Crystal record: Na2TlSbSe4 (I-42m)

Na2TlSbSe4 was modelled from Na2TlPSe4 (I-42m) by replacing P by Sb.

Structure relaxed by r2SCAN in our DFT code. Relaxed separately: the hybrid HSE06 (VASP), PBEsol (our DFT code) and the machine-learned potential PET-OMat-S.

Computing times, on virtual CPUs of a shared AMD EPYC server
Method | k-points | One run
r2SCAN (our DFT code) | 5×5×5 | 58 s on 1 CPU
PBEsol (our DFT code) | 5×5×5 | 31 s on 1 CPU
r2SCAN (our DFT code, second run) | 5×5×5 | 29 s on 1 CPU
r2SCAN-L (VASP) | 5×5×5 | not given
DD-RSH-CAM (VASP) | 3×3×3 | not given
HSE06 (VASP) | 3×3×3 | not given
PET-OMat-S | n/a | under 1 s on 1 CPU
One run is the wall time to compute the 8-atom cell from scratch, at fixed geometry with those k-points, plus any analysis of its bands, orbitals and charges, which differs between methods. One run of DD-RSH-CAM (VASP) leaves out the run for its permittivity. Semilocal runs correct the energies, forces and stresses of HSE06 (VASP) for a coarse k-mesh, and a single run's time leaves them out.

Spin-orbit coupling is left out of the properties listed below, though the crystal holds Sb and Tl. The HSE06 k-mesh is coarse, which can put its gap about 0.05 eV off.

The crystal is tetragonal (I-42m). Its primitive cell in fractional coordinates:
a, b, c = 6.858, 6.858, 6.858 Å; α, β, γ = 112.43°, 112.43°, 103.7°
Na 0.75 0.25 0.5
Na 0.25 0.75 0.5
Sb 0.5 0.5 0
Se 0.5312 0.5312 0.3854
Se 0.4688 0.8543 0
Se 0.1457 0.1457 0.6146
Se 0.8543 0.4688 0
Tl 0 0 0

Sb has 4 Se at 2.49 Å.

Property | Method and value
Band gap (eV) | r2SCAN gives 1.95, HSE06 gives 2.60, PBEsol gives 1.48
Formation energy (eV/atom) | r2SCAN gives −0.710, HSE06 gives −0.674, PBEsol gives −0.525, PET-OMat-S gives −0.588
Volume per atom (Å³) | r2SCAN gives 30.81, HSE06 gives 31.32, PBEsol gives 29.52, PET-OMat-S gives 32.18
Long-wavelength refractive index | r2SCAN gives 2.34, PBEsol gives 2.60
Highest TO phonon at Γ (cm⁻¹) | r2SCAN gives 251, PBEsol gives 245, PET-OMat-S gives 240

In r2SCAN the valence edge is mainly Se p; the conduction edge is mainly Se p and Sb s.

At 0 K, r2SCAN finds no imaginary vibration at the zone centre, though PBEsol finds a vibration that is very soft or unstable.